Hexagonal ZrPtGa from first principles

ZrPtGa was derived from TiPtGa (P63/mmc) by replacing Ti by Zr.

The geometry is from r2SCAN (500 eV cutoff) under symmetry constraints. Values from the hybrid HSE06, PBEsol and the machine-learned potential MACE-MPA-0 follow a separate relaxation.

Computing times, on virtual CPUs of a shared AMD EPYC server
Method | k-points | One run
r2SCAN | 10×10×7 | 43 s on 1 CPU
PBEsol | 10×10×7 | 32 s on 1 CPU
r2SCAN+SOC | 10×10×7 | 69 s on 1 CPU
HSE06 | 8×8×6 | 33 s on 6 CPUs
HISS+SOC | 8×8×6 | 1.8 min on 16 CPUs
MACE-MPA-0 | n/a | under 1 s on 1 CPU
One run is the wall time to compute the 6-atom cell from scratch, at fixed geometry with those k-points, plus any analysis of its bands, orbitals and charges, which differs between methods.

HSE06 tends to make a metal's bands too wide and its moments too large, so a GGA is often nearer to measurement. The density of states is a broadened average over interpolated bands, and can be 20% or more from the value at the Fermi level itself.

Hexagonal, P63/mmc (No. 194), with a = 4.468 Å, c = 5.938 Å
Zr 2a (0, 0, 0)
Ga 2d (2/3, 1/3, 1/4)
Pt 2c (1/3, 2/3, 1/4)

Property | Method and value
Formation energy (eV/atom) | r2SCAN gives −1.000, HSE06 gives −1.061, PBEsol gives −0.960, MACE-MPA-0 gives −0.948
Volume per atom (Å³) | r2SCAN gives 17.11, HSE06 gives 17.11, PBEsol gives 16.72, MACE-MPA-0 gives 17.50
Bulk modulus (GPa) | HSE06 gives 159, PBEsol gives 166, MACE-MPA-0 gives 141
Density of states at E_F (states/eV per atom) | r2SCAN gives 0.52, HSE06 gives 0.45, PBEsol gives 0.51
Shear modulus (GPa) | HSE06 gives 64, PBEsol gives 67, MACE-MPA-0 gives 53
Debye temperature from elasticity (K) | HSE06 gives 305, PBEsol gives 310, MACE-MPA-0 gives 279
Highest phonon at Γ (cm⁻¹) | r2SCAN gives 257, HSE06 gives 260, PBEsol gives 261, MACE-MPA-0 gives 217

It has no band gap in r2SCAN. It has none in HSE06 or HISS+SOC either.

A sample of this composition has been made, with a cell that fits P-62c (Zumdick et al., 1999).

At 0 K, r2SCAN finds no imaginary vibration at the zone centre, though MACE-MPA-0 finds it unstable, with imaginary vibration at the zone centre (down to 57i cm⁻¹).